Relaxed structures: In2Sb2Se3Te3

Sheets with different numbers of (100) layers were taken from layered In2Sb2Se3Te3, stacked as in the bulk. Indices refer to the conventional cell of the ordered crystal (Cm). Each sheet stands free in vacuum, and its atoms and in-plane lattice relaxed.

A sheet of In2Sb2Se3Te3 (Cm), 1 layer, relaxed in PBE+D3(BJ) (GPAW):
10
Lattice="7.0289 0 0 0 4.1247 0 0 0 20.1305" pbc="T T F"
Te 1.249 2.062 6.481
Se 4.847 0 6.744
In 2.44 0 8.103
Sb 5.946 2.062 8.232
Se 0.086 0 10.131
Te 3.38 2.062 10.054
In 1.021 2.062 11.947
Sb 4.666 0 12.037
Se 5.772 2.062 13.48
Te 2.223 0 13.615

A sheet of In2Sb2Se3Te3 (Cm), 2 layers, relaxed in PBE+D3(BJ) (GPAW):
20
Lattice="7.07 0 0 0 4.1283 0 0 0 29.7431" pbc="T T F"
Te 1.188 2.064 6.474
Se 4.828 0 6.751
In 2.402 0 8.076
Sb 5.927 2.064 8.238
Te 3.334 2.064 10.032
Se 0.042 0 10.138
Sb 4.656 0 11.971
In 0.978 2.064 11.952
Se 5.734 2.064 13.437
Te 2.218 0 13.598
Te 6.783 0 16.118
Se 3.475 2.064 16.364
In 1.064 2.064 17.6
Sb 4.483 0 17.95
Te 1.773 0 19.631
Se 5.53 2.064 19.847
In 6.505 0 21.635
Sb 3.087 2.064 21.621
Se 4.164 0 23.079
Te 0.642 2.064 23.262
